Relaxed structures from a DFT study of N on O's site in Al2O3 (R-3c); neutral

They can include metastable forms, forms that only their symmetry keeps from distorting, and reference structures, such as a clean host or a free molecule. Many lattices were held, and may come from another functional.

A supercell with the defect (32 Al, 1 N and 47 O atoms, net moment 1 μB), relaxed in r2SCAN:
80
Lattice="-4.7539 -8.2341 0 -9.5079 0 0 -4.7539 -2.7447 -8.6536" pbc="T T T"
Al -14.259 -8.228 -8.415
Al -9.513 -8.223 -8.419
Al -11.886 -4.109 -8.409
Al -7.131 -4.114 -8.416
O -13.344 -9.603 -7.576
O -8.591 -9.586 -7.602
O -15.905 -8.333 -7.578
O -11.162 -8.337 -7.576
O -13.534 -6.736 -7.57
O -8.779 -6.742 -7.575
O -10.964 -5.481 -7.569
O -6.206 -5.481 -7.573
O -8.777 -4.225 -7.574
O -11.142 -2.624 -7.592
O -6.413 -2.624 -7.58
O -13.524 -4.195 -7.535
Al -11.885 -6.855 -6.729
Al -7.129 -6.851 -6.731
Al -9.504 -2.748 -6.728
Al -4.777 -2.69 -6.727
Al -16.605 -9.583 -6.288
Al -11.904 -9.598 -6.254
Al -9.507 -5.492 -6.25
Al -14.26 -5.474 -6.239
O -14.967 -9.71 -5.417
O -10.267 -9.71 -5.413
O -12.617 -8.117 -5.409
O -7.857 -8.122 -5.419
O -15.181 -6.858 -5.408
O -10.427 -6.866 -5.409
O -12.609 -5.603 -5.398
O -7.863 -5.608 -5.408
O -10.215 -4.015 -5.4
O -5.515 -4.016 -5.404
N -12.767 -2.744 -5.41
O -8.051 -2.745 -5.408
Al -14.261 -8.231 -4.567
Al -9.506 -8.249 -4.578
Al -7.15 -4.126 -4.564
Al -11.852 -4.139 -4.528
Al -11.883 -6.871 -4.086
Al -7.131 -6.868 -4.089
Al -4.779 -2.799 -4.091
Al -9.504 -2.74 -4.089
O -4.017 -1.292 -3.282
O -10.96 -8.242 -3.245
O -6.211 -8.242 -3.249
O -13.532 -6.979 -3.242
O -8.779 -6.985 -3.246
O -11.152 -5.388 -3.239
O -6.41 -5.383 -3.241
O -8.59 -4.119 -3.241
O -3.838 -4.136 -3.216
O -11.14 -2.863 -3.224
O -6.413 -2.863 -3.237
O -8.778 -1.262 -3.243
Al -9.505 -5.495 -2.402
Al -4.759 -5.5 -2.399
Al -7.131 -1.375 -2.401
Al -2.378 -1.38 -2.409
Al -14.263 -8.238 -1.924
Al -9.512 -8.233 -1.929
Al -11.89 -4.119 -1.909
Al -7.134 -4.116 -1.919
O -12.612 -8.349 -1.084
O -7.862 -8.35 -1.093
O -10.237 -6.75 -1.087
O -5.489 -6.752 -1.089
O -12.807 -5.489 -1.082
O -8.055 -5.489 -1.081
O -10.236 -4.23 -1.076
O -5.487 -4.228 -1.075
O -7.863 -2.631 -1.07
O -3.105 -2.632 -1.08
O -10.426 -1.369 -1.074
O -5.671 -1.375 -1.089
Al -11.89 -6.859 -0.254
Al -7.134 -6.862 -0.245
Al -9.512 -2.745 -0.235
Al -4.755 -2.741 -0.24

A supercell with the defect (64 Al, 1 N and 95 O atoms, net moment 1 μB), relaxed in r2SCAN:
160
Lattice="9.5079 -5.4894 -4.3268 0 10.9788 -4.3268 9.5079 5.4894 4.3268" pbc="T T T"
O 10.247 4.041 -7.534
Al 9.485 5.548 -6.727
Al 7.108 6.867 -6.252
Al 11.923 6.882 -6.29
Al 9.509 2.763 -6.238
O 8.587 1.378 -5.407
O 11.16 2.634 -5.396
O 8.746 4.22 -5.403
O 6.197 5.489 -5.408
N 11.005 5.489 -5.408
O 4.019 6.753 -5.405
O 8.746 6.759 -5.414
O 13.563 6.759 -5.419
O 6.395 8.349 -5.409
O 11.16 8.345 -5.421
O 8.587 9.601 -5.41
Al 9.507 0.006 -4.567
Al 7.108 4.112 -4.565
Al 4.75 8.238 -4.564
Al 9.509 8.216 -4.579
Al 14.27 8.236 -4.569
Al 11.923 4.097 -4.526
Al 9.502 -2.733 -4.099
Al 7.129 1.371 -4.085
Al 11.883 1.367 -4.084
Al 9.485 5.431 -4.09
Al 4.746 5.492 -4.087
Al 14.274 5.492 -4.089
Al 2.378 9.618 -4.08
Al 7.136 9.602 -4.088
Al 11.885 9.599 -4.091
Al 16.639 9.611 -4.086
O 10.426 -4.095 -3.28
O 7.852 -2.85 -3.253
O 10.247 6.938 -3.283
O 12.806 8.226 -3.25
O 3.125 11.1 -3.264
O 5.48 -1.261 -3.244
O 10.236 -1.257 -3.25
O 8.05 0 -3.245
O 12.807 0 -3.245
O 5.48 1.261 -3.246
O 10.236 1.257 -3.24
O 12.619 2.845 -3.234
O 7.852 2.85 -3.237
O 5.666 4.116 -3.247
O 10.426 4.095 -3.21
O 15.189 4.117 -3.242
O 3.101 5.383 -3.246
O 7.848 5.369 -3.241
O 12.633 5.368 -3.226
O 0.73 6.987 -3.243
O 5.481 6.972 -3.244
O 14.997 6.975 -3.245
O 3.299 8.242 -3.24
O 8.057 8.226 -3.246
O 17.565 8.242 -3.244
O 5.489 9.494 -3.245
O 10.238 9.481 -3.248
O 14.989 9.496 -3.246
O 7.864 11.087 -3.246
O 12.609 11.085 -3.245
O 17.356 11.099 -3.249
O 10.428 12.347 -3.238
Al 7.129 -1.371 -2.405
Al 11.883 -1.367 -2.406
Al 4.749 2.744 -2.407
Al 9.502 2.733 -2.391
Al 14.268 2.744 -2.398
Al 2.378 6.87 -2.4
Al 7.131 6.857 -2.404
Al 11.886 6.851 -2.41
Al 16.644 6.866 -2.402
Al 4.766 10.976 -2.401
Al 9.51 10.971 -2.404
Al 14.254 10.976 -2.403
Al 4.754 0 -1.924
Al 9.507 -0.006 -1.923
Al 14.263 0 -1.923
Al 2.378 4.125 -1.93
Al 7.129 4.113 -1.92
Al 11.879 4.108 -1.904
Al 16.639 4.12 -1.925
Al 4.762 8.232 -1.921
Al 9.505 8.232 -1.929
Al 14.258 8.23 -1.926
Al 7.137 12.353 -1.923
Al 11.88 12.355 -1.918
O 3.832 -1.371 -1.082
O 13.343 -1.373 -1.083
O 6.404 -0.111 -1.083
O 11.155 -0.115 -1.08
O 15.911 -0.109 -1.083
O 4.024 1.488 -1.089
O 8.78 1.477 -1.078
O 13.534 1.481 -1.077
O 6.209 2.743 -1.081
O 10.964 2.735 -1.066
O 15.717 2.746 -1.083
O 1.456 2.754 -1.097
O 4.026 4.009 -1.086
O 8.775 4 -1.073
O 13.532 4.002 -1.074
O 18.288 4.012 -1.086
O 1.648 5.604 -1.083
O 6.403 5.599 -1.081
O 11.156 5.598 -1.079
O 15.911 5.6 -1.081
O 3.835 6.862 -1.08
O 8.593 6.856 -1.089
O 13.34 6.86 -1.082
O 6.411 8.119 -1.082
O 11.153 8.116 -1.094
O 15.903 8.119 -1.081
O 4.055 9.709 -1.071
O 8.783 9.716 -1.085
O 13.527 9.715 -1.085
O 6.224 10.979 -1.082
O 10.963 10.979 -1.082
O 8.783 12.241 -1.079
O 6.411 13.839 -1.081
O 11.153 13.841 -1.07
O 8.593 15.102 -1.074
Al 2.371 1.382 -0.259
Al 7.131 1.369 -0.239
Al 11.886 1.365 -0.233
Al 16.637 1.377 -0.243
Al 4.755 5.489 -0.24
Al 9.507 5.485 -0.239
Al 14.262 5.489 -0.24
Al 7.137 9.605 -0.241
Al 11.88 9.603 -0.246
Al 9.505 13.726 -0.234
Al 4.76 2.745 0.234
Al 9.51 2.742 0.247
Al 14.257 2.746 0.244
Al 7.132 6.861 0.239
Al 11.884 6.859 0.236
Al 9.51 10.986 0.24
O 5.681 1.372 1.078
O 15.174 1.374 1.083
O 3.111 2.644 1.07
O 7.862 2.633 1.086
O 12.61 2.632 1.09
O 5.484 4.228 1.081
O 10.236 4.228 1.085
O 8.052 5.489 1.082
O 12.804 5.489 1.082
O 5.484 6.751 1.083
O 10.236 6.751 1.078
O 7.862 8.346 1.077
O 12.61 8.347 1.074
O 10.428 9.611 1.075
O 7.864 10.871 1.083
Al 7.132 4.118 1.924
Al 11.884 4.12 1.927
Al 9.51 8.237 1.916
Al 9.507 5.494 2.403
O 11.156 5.381 3.242
O 8.775 6.979 3.236

A supercell with the defect (32 Al, 1 N and 47 O atoms, net moment 1 μB), relaxed in HSE06:
80
Lattice="-4.7509 -8.2288 0 -9.5018 0 0 -4.7509 -2.7429 -8.6486" pbc="T T T"
Al -14.249 -8.222 -8.409
Al -9.506 -8.217 -8.412
Al -11.878 -4.107 -8.402
Al -7.126 -4.111 -8.411
O -13.334 -9.597 -7.572
O -8.585 -9.58 -7.598
O -15.894 -8.327 -7.574
O -11.155 -8.332 -7.572
O -13.524 -6.731 -7.566
O -8.773 -6.737 -7.57
O -10.956 -5.478 -7.564
O -6.201 -5.477 -7.568
O -8.77 -4.222 -7.57
O -11.133 -2.622 -7.588
O -6.41 -2.622 -7.576
O -13.515 -4.192 -7.53
Al -11.876 -6.851 -6.725
Al -7.124 -6.846 -6.728
Al -9.497 -2.747 -6.725
Al -4.776 -2.688 -6.725
Al -16.592 -9.575 -6.285
Al -11.896 -9.592 -6.249
Al -14.25 -5.47 -6.234
Al -9.5 -5.489 -6.246
O -14.956 -9.704 -5.414
O -10.259 -9.705 -5.411
O -12.608 -8.112 -5.406
O -7.85 -8.117 -5.416
O -15.171 -6.853 -5.404
O -10.42 -6.862 -5.406
O -12.6 -5.6 -5.394
O -7.857 -5.605 -5.405
O -10.207 -4.013 -5.397
O -5.51 -4.013 -5.4
N -12.755 -2.743 -5.407
O -8.045 -2.743 -5.405
Al -14.251 -8.225 -4.565
Al -9.499 -8.245 -4.577
Al -7.145 -4.124 -4.562
Al -11.842 -4.138 -4.525
Al -11.875 -6.868 -4.083
Al -7.126 -6.864 -4.085
Al -4.777 -2.798 -4.086
Al -9.497 -2.738 -4.086
O -4.014 -1.292 -3.281
O -10.952 -8.237 -3.243
O -6.206 -8.236 -3.247
O -13.523 -6.975 -3.24
O -8.772 -6.981 -3.244
O -11.144 -5.385 -3.236
O -6.405 -5.38 -3.239
O -8.584 -4.117 -3.239
O -3.834 -4.133 -3.214
O -11.132 -2.862 -3.222
O -6.409 -2.861 -3.234
O -8.771 -1.261 -3.241
Al -9.498 -5.492 -2.401
Al -4.755 -5.497 -2.398
Al -7.126 -1.374 -2.4
Al -2.376 -1.379 -2.409
Al -14.253 -8.233 -1.922
Al -9.505 -8.229 -1.927
Al -11.881 -4.116 -1.906
Al -7.129 -4.114 -1.916
O -12.604 -8.344 -1.083
O -7.857 -8.345 -1.093
O -10.23 -6.746 -1.087
O -5.484 -6.748 -1.089
O -12.798 -5.486 -1.081
O -8.049 -5.486 -1.081
O -10.228 -4.228 -1.075
O -5.483 -4.226 -1.074
O -7.858 -2.629 -1.069
O -3.103 -2.63 -1.079
O -10.419 -1.369 -1.073
O -5.667 -1.374 -1.089
Al -11.882 -6.856 -0.256
Al -7.128 -6.858 -0.246
Al -9.505 -2.743 -0.235
Al -4.751 -2.739 -0.24

A supercell with the defect (32 Al, 1 N and 47 O atoms, net moment 1 μB), relaxed in PBEsol:
80
Lattice="-4.7727 -8.2666 0 -9.5455 0 0 -4.7727 -2.7555 -8.6721" pbc="T T T"
Al -14.315 -8.261 -8.429
Al -9.55 -8.255 -8.433
Al -11.931 -4.126 -8.424
Al -7.158 -4.13 -8.43
O -13.394 -9.642 -7.593
O -8.623 -9.623 -7.619
O -15.968 -8.368 -7.593
O -11.207 -8.372 -7.593
O -13.588 -6.761 -7.587
O -8.814 -6.767 -7.591
O -11.005 -5.503 -7.585
O -6.227 -5.503 -7.589
O -8.811 -4.243 -7.59
O -11.186 -2.634 -7.608
O -6.438 -2.632 -7.595
O -13.576 -4.214 -7.549
Al -11.931 -6.883 -6.746
Al -7.156 -6.88 -6.749
Al -9.541 -2.759 -6.745
Al -4.791 -2.701 -6.741
Al -16.674 -9.625 -6.293
Al -11.95 -9.637 -6.265
Al -9.544 -5.514 -6.261
Al -14.317 -5.496 -6.249
O -15.024 -9.75 -5.428
O -10.308 -9.75 -5.423
O -7.887 -8.151 -5.43
O -12.665 -8.148 -5.421
O -15.243 -6.885 -5.419
O -10.47 -6.893 -5.42
O -12.658 -5.628 -5.41
O -7.892 -5.633 -5.419
O -10.254 -4.029 -5.412
O -5.538 -4.032 -5.417
N -12.823 -2.755 -5.423
O -8.084 -2.756 -5.42
Al -14.316 -8.263 -4.579
Al -9.544 -8.282 -4.591
Al -7.178 -4.142 -4.576
Al -11.902 -4.151 -4.546
Al -11.929 -6.897 -4.091
Al -7.158 -6.895 -4.094
Al -9.541 -2.751 -4.095
Al -4.794 -2.81 -4.1
O -11 -8.274 -3.251
O -6.232 -8.274 -3.256
O -8.814 -7.014 -3.252
O -4.031 -1.296 -3.291
O -13.585 -7.008 -3.249
O -11.197 -5.406 -3.246
O -6.436 -5.403 -3.247
O -3.85 -4.153 -3.223
O -8.621 -4.135 -3.248
O -11.183 -2.876 -3.231
O -6.437 -2.876 -3.244
O -8.812 -1.265 -3.249
Al -9.542 -5.516 -2.41
Al -4.777 -5.522 -2.407
Al -7.158 -1.381 -2.41
Al -2.385 -1.386 -2.417
Al -14.317 -8.27 -1.924
Al -9.549 -8.264 -1.928
Al -11.937 -4.136 -1.912
Al -7.161 -4.133 -1.92
O -12.659 -8.384 -1.086
O -7.891 -8.385 -1.096
O -10.276 -6.775 -1.088
O -5.509 -6.777 -1.092
O -12.859 -5.511 -1.084
O -8.088 -5.511 -1.084
O -10.275 -4.25 -1.079
O -5.507 -4.247 -1.077
O -7.892 -2.64 -1.072
O -3.115 -2.64 -1.083
O -10.467 -1.374 -1.075
O -5.693 -1.38 -1.092
Al -11.937 -6.886 -0.255
Al -7.16 -6.889 -0.248
Al -9.55 -2.758 -0.24
Al -4.771 -2.752 -0.243
